Relaxed structures: NiAsP

Films of NiAsP with (010) faces were cut to different thicknesses. Each has the bulk's composition, and bare surfaces. The in-plane lattice was held at the bulk's, and all atoms relaxed.

The (010) surface of NiAsP (Pca21), 5.6 Å film, relaxed in PBEsol:
12
Lattice="5.5521 0 0 0 5.5513 0 0 0 17.0752" pbc="T T F"
As 0.769 0.751 6.786
As 3.545 2.025 6.786
Ni 5.542 2.785 7.5
Ni 2.766 5.542 7.5
P 2.017 3.522 7.606
P 4.793 4.805 7.606
P 2.017 0.746 9.469
P 4.793 2.03 9.469
Ni 5.542 0.009 9.575
Ni 2.766 2.767 9.575
As 0.769 3.526 10.289
As 3.545 4.8 10.289

The (010) surface of NiAsP (Pca21), 11.1 Å film, relaxed in PBEsol:
24
Lattice="5.5521 0 0 0 5.5513 0 0 0 22.6296" pbc="T T F"
As 1.002 0.79 6.74
As 3.778 1.986 6.74
Ni 0.197 2.827 7.493
Ni 2.973 5.5 7.493
P 2.262 3.458 7.78
P 5.038 4.869 7.78
P 1.83 0.73 9.274
P 4.606 2.046 9.274
Ni 5.365 0.031 9.887
Ni 2.589 2.744 9.887
As 0.448 3.432 10.526
As 3.224 4.895 10.526
As 0.448 0.656 12.104
As 3.224 2.119 12.104
Ni 5.365 2.807 12.743
Ni 2.589 5.52 12.743
P 1.83 3.505 13.355
P 4.606 4.822 13.355
P 2.262 0.682 14.85
P 5.038 2.093 14.85
Ni 0.197 0.052 15.136
Ni 2.973 2.724 15.136
As 1.002 3.566 15.889
As 3.778 4.761 15.889

The (010) surface of NiAsP (Pca21), 16.7 Å film, relaxed in PBEsol:
36
Lattice="5.5521 0 0 0 5.5513 0 0 0 28.184" pbc="T T F"
As 1.109 0.795 6.727
As 3.885 1.981 6.727
Ni 0.302 2.827 7.505
Ni 3.078 5.5 7.505
P 2.369 3.455 7.783
P 5.145 4.872 7.783
P 1.917 0.723 9.27
P 4.693 2.052 9.27
Ni 5.447 0.039 9.888
Ni 2.671 2.736 9.888
As 0.523 3.44 10.561
As 3.299 4.887 10.561
As 0.479 0.669 12.088
As 3.255 2.107 12.088
Ni 5.385 2.827 12.783
Ni 2.609 5.5 12.783
P 1.902 3.463 13.39
P 4.678 4.864 13.39
P 1.902 0.687 14.794
P 4.678 2.089 14.794
Ni 5.385 0.051 15.401
Ni 2.609 2.725 15.401
As 0.479 3.445 16.096
As 3.255 4.882 16.096
As 0.523 0.664 17.623
As 3.299 2.112 17.623
Ni 5.447 2.815 18.296
Ni 2.671 5.512 18.296
P 1.917 3.499 18.914
P 4.693 4.828 18.914
P 2.369 0.68 20.401
P 5.145 2.096 20.401
Ni 0.302 0.051 20.679
Ni 3.078 2.724 20.679
As 1.109 3.57 21.457
As 3.885 4.757 21.457
